Trigonal Nb3WS6Se2 from first principles

Nb3WS6Se2 was derived from W2S3Se (P3m1; itself made from WS2 by substitution) by replacing 75% of the W by Nb in an ordered pattern. Its cell repeats the parent's along one axis only, so it is a superlattice, whose gap and energy can be far from those of a well-mixed alloy.

How was it computed?
PBE+D3(BJ): plane-wave DFT, gave the structure

Computing times, on virtual CPUs of a shared Intel Xeon (Granite Rapids) server
Method | k-points | One run
PBE+D3(BJ) | 11×11×1 | 88 s on 1 CPU
r2SCAN+SOC | 11×11×1 | 6.7 min on 2 CPUs
One run is the wall time to compute the 12-atom cell from scratch, at fixed geometry with those k-points, plus any analysis of its bands, orbitals and charges, which differs between methods.

The density of states is a broadened average over interpolated bands, and can be 20% or more from the value at the Fermi level itself. The formation energy's elemental references include the S8 molecule.

Where are the atoms?
The crystal is trigonal (P3m1). Its primitive cell in extended XYZ format, in Å:
12
Lattice="3.2976 0 0 -1.6488 2.8558 0 0 0 24.2301" pbc="T T T"
S 0 1.904 4.694
S 0 1.904 16.728
S 1.649 0.952 10.627
S 1.649 0.952 22.717
S 1.649 0.952 7.494
S 1.649 0.952 19.583
Se 0 1.904 1.401
Se 0 1.904 13.535
Nb 0 1.904 9.057
Nb 0 1.904 21.153
Nb 1.649 0.952 3.162
W 1.649 0.952 15.23

What does the calculation predict?
Property | PBE+D3(BJ)
Formation energy (eV/atom) | −1.022
Volume per atom (Å³) | 19.02
Density of states within 0.4 eV of E_F (states/eV per atom) | 0.54

It has no band gap in PBE+D3(BJ), and the states at the Fermi level are mainly Nb d. The tight-binding model GFN1-xTB disagrees on the density of states within 0.4 eV of E_F, giving 0.77 states/eV per atom.